Relaxed structures: GaAl3Sb4

One point defect at a time was put into GaAl3Sb4: Al vacancy (site 3 of 3); Sb vacancy (site 4 of 4). The perfect cell has 32 atoms. Its lattice was held, and the atoms relaxed.

A neutral Al vacancy (site 3 of 3) in GaAl3Sb4 (Cc), 32-atom cell, relaxed in r2SCAN:
31
Lattice="-8.7271 0 0 -4.3636 -8.722 0 0 0 12.3247" pbc="T T T"
Al -7.09 -7.618 0.002
Al -2.731 -3.294 0.002
Ga -7.091 -3.246 0
Sb -2.726 -1.091 1.544
Sb -11.459 -5.472 1.572
Sb -7.083 -5.429 1.554
Sb -7.091 -1.079 1.565
Al -9.265 -5.495 3.136
Ga -4.914 -5.497 3.13
Al -4.896 -1.054 3.129
Al -0.557 -1.039 3.132
Sb -9.279 -3.267 4.63
Sb -4.904 -3.284 4.627
Sb -9.132 -7.637 4.743
Sb -5.045 -7.614 4.742
Al -11.446 -7.621 6.114
Al -7.093 -3.346 6.18
Ga -2.728 -3.217 6.172
Sb -7.101 -5.657 7.582
Sb -2.729 -0.936 7.587
Sb -2.719 -5.431 7.713
Sb -7.091 -1.102 7.695
Ga -9.216 -5.456 9.186
Al -4.962 -5.46 9.191
Al -4.871 -1.067 9.193
Al -0.586 -1.082 9.19
Sb -9.274 -7.614 10.773
Sb -4.909 -7.632 10.774
Sb -9.266 -3.28 10.765
Sb -4.919 -3.265 10.765
Al -11.457 -7.632 12.323

A neutral Al vacancy (site 3 of 3) in GaAl3Sb4 (Cc), 32-atom cell, relaxed in PBEsol:
31
Lattice="-8.6957 0 0.0002 -4.3478 -8.6875 0.0001 -0.0003 0 12.2928" pbc="T T T"
Al -11.416 -7.602 -0.001
Al -7.066 -7.587 0.006
Al -2.72 -3.296 0.002
Sb -2.716 -1.094 1.545
Sb -11.421 -5.462 1.591
Sb -7.057 -5.398 1.553
Sb -7.066 -1.066 1.579
Al -9.226 -5.496 3.148
Ga -4.905 -5.496 3.141
Al -4.875 -1.025 3.141
Al -0.56 -1.012 3.145
Sb -9.246 -3.255 4.624
Sb -4.887 -3.271 4.619
Sb -8.998 -7.607 4.807
Sb -5.121 -7.58 4.802
Al -11.403 -7.592 6.06
Al -7.067 -3.361 6.177
Ga -2.719 -3.181 6.166
Sb -7.078 -5.744 7.498
Sb -2.718 -0.83 7.501
Sb -2.708 -5.408 7.682
Sb -7.065 -1.099 7.666
Ga -9.165 -5.439 9.142
Al -4.963 -5.443 9.145
Al -0.603 -1.073 9.147
Al -4.834 -1.056 9.15
Sb -9.242 -7.581 10.738
Sb -4.893 -7.601 10.74
Sb -9.232 -3.269 10.723
Sb -4.902 -3.253 10.724
Ga -7.066 -3.218 12.291

A neutral Sb vacancy (site 4 of 4) in GaAl3Sb4 (Cc), 32-atom cell, relaxed in r2SCAN:
31
Lattice="-8.7271 0 0 -4.3636 -8.722 0 0 0 12.3247" pbc="T T T"
Al -2.73 -3.358 0.068
Al -11.464 -8.174 0.713
Sb -2.726 -1.104 1.535
Sb -11.46 -5.569 1.595
Sb -7.077 -5.529 1.61
Al -5.135 -0.851 2.764
Al -9.043 -0.834 2.763
Al -9.297 -5.333 3.132
Ga -4.873 -5.329 3.14
Sb -4.98 -3.053 4.498
Sb -9.199 -3.037 4.494
Sb -9.28 -7.577 4.59
Sb -4.904 -7.563 4.59
Ga -2.723 -3.118 6.024
Al -11.454 -7.585 6.148
Al -7.094 -7.626 6.144
Al -7.094 -3.252 6.162
Sb -2.726 -5.357 7.629
Sb -7.09 -1.062 7.701
Sb -2.727 -1.054 7.73
Sb -7.097 -5.477 7.757
Ga -9.339 -5.56 9.278
Al -4.849 -5.554 9.283
Al -9.25 -1.047 9.272
Al -4.931 -1.035 9.272
Sb -9.326 -3.299 10.757
Sb -4.863 -3.285 10.762
Sb -9.436 -7.698 10.977
Sb -4.739 -7.708 10.972
Ga -7.094 -3.726 12.055
Al -7.085 -7.694 12.247

A neutral Sb vacancy (site 4 of 4) in GaAl3Sb4 (Cc), 32-atom cell, relaxed in PBEsol:
31
Lattice="-8.6957 0 0.0002 -4.3478 -8.6875 0.0001 -0.0003 0 12.2928" pbc="T T T"
Al -2.72 -3.349 0.07
Al -11.417 -8.184 0.742
Sb -2.717 -1.105 1.549
Sb -11.42 -5.569 1.582
Sb -7.05 -5.52 1.616
Al -8.973 -0.821 2.726
Al -5.159 -0.839 2.722
Al -9.269 -5.305 3.126
Ga -4.85 -5.3 3.133
Sb -9.163 -3.002 4.472
Sb -4.967 -3.02 4.472
Sb -9.251 -7.554 4.568
Sb -4.884 -7.535 4.568
Ga -2.715 -3.09 5.996
Al -11.414 -7.554 6.132
Al -7.069 -7.602 6.12
Al -7.068 -3.25 6.145
Sb -2.717 -5.322 7.6
Sb -7.075 -5.465 7.744
Sb -7.065 -1.061 7.678
Sb -2.717 -1.048 7.716
Ga -9.314 -5.541 9.258
Al -4.827 -5.538 9.265
Al -4.917 -1.021 9.254
Al -0.517 -1.034 9.254
Sb -9.292 -3.284 10.728
Sb -4.846 -3.268 10.733
Sb -9.424 -7.664 10.969
Sb -4.694 -7.678 10.968
Ga -7.069 -3.705 12.041
Al -7.058 -7.67 12.212
